Relaxed structures: Ba2TiSnO6

A uniaxial stress strained Ba2TiSnO6 along [100]. Positive strain is tensile. Indices refer to the conventional cell of the ordered crystal (P4/mmm). On the cubic axes of the simpler crystal in which Ti and Sn aren't told apart, [100] is of the type <110>. The atoms and the rest of the lattice relaxed, so that the only stress is the imposed one.

Ba2TiSnO6 (P4/mmm), +1% uniaxial strain along [100], relaxed in PBEsol (VASP):
{"group": "Pmmm", "cell": {"a": 4.062, "b": 5.721, "c": 5.789}, "sites": [["Ba", "1d", 0.5, 0, 0.5], ["Ba", "1f", 0.5, 0.5, 0], ["O", "1b", 0.5, 0, 0], ["O", "1h", 0.5, 0.5, 0.5], ["O", "4u", 0, 0.2567, 0.2571], ["Sn", "1a", 0, 0, 0], ["Ti", "1g", 0, 0.5, 0.5]]}

Ba2TiSnO6 (P4/mmm), +2% uniaxial strain along [100], relaxed in PBEsol (VASP):
{"group": "Pmmm", "cell": {"a": 4.051, "b": 5.711, "c": 5.846}, "sites": [["Ba", "1d", 0.5, 0, 0.5], ["Ba", "1f", 0.5, 0.5, 0], ["O", "1b", 0.5, 0, 0], ["O", "1h", 0.5, 0.5, 0.5], ["O", "4u", 0, 0.2566, 0.2572], ["Sn", "1a", 0, 0, 0], ["Ti", "1g", 0, 0.5, 0.5]]}

Ba2TiSnO6 (P4/mmm), +3% uniaxial strain along [100], relaxed in PBEsol (VASP):
{"group": "Pmmm", "cell": {"a": 4.041, "b": 5.702, "c": 5.904}, "sites": [["Ba", "1d", 0.5, 0, 0.5], ["Ba", "1f", 0.5, 0.5, 0], ["O", "1b", 0.5, 0, 0], ["O", "1h", 0.5, 0.5, 0.5], ["O", "4u", 0, 0.2564, 0.2574], ["Sn", "1a", 0, 0, 0], ["Ti", "1g", 0, 0.5, 0.5]]}

Ba2TiSnO6 (P4/mmm), +3% uniaxial strain along [100], other dimensions held, relaxed in PBEsol (VASP):
{"group": "Pmmm", "cell": {"a": 4.073, "b": 5.732, "c": 5.904}, "sites": [["Ba", "1d", 0.5, 0, 0.5], ["Ba", "1f", 0.5, 0.5, 0], ["O", "1b", 0.5, 0, 0], ["O", "1h", 0.5, 0.5, 0.5], ["O", "4u", 0, 0.2566, 0.2574], ["Sn", "1a", 0, 0, 0], ["Ti", "1g", 0, 0.5, 0.5]]}
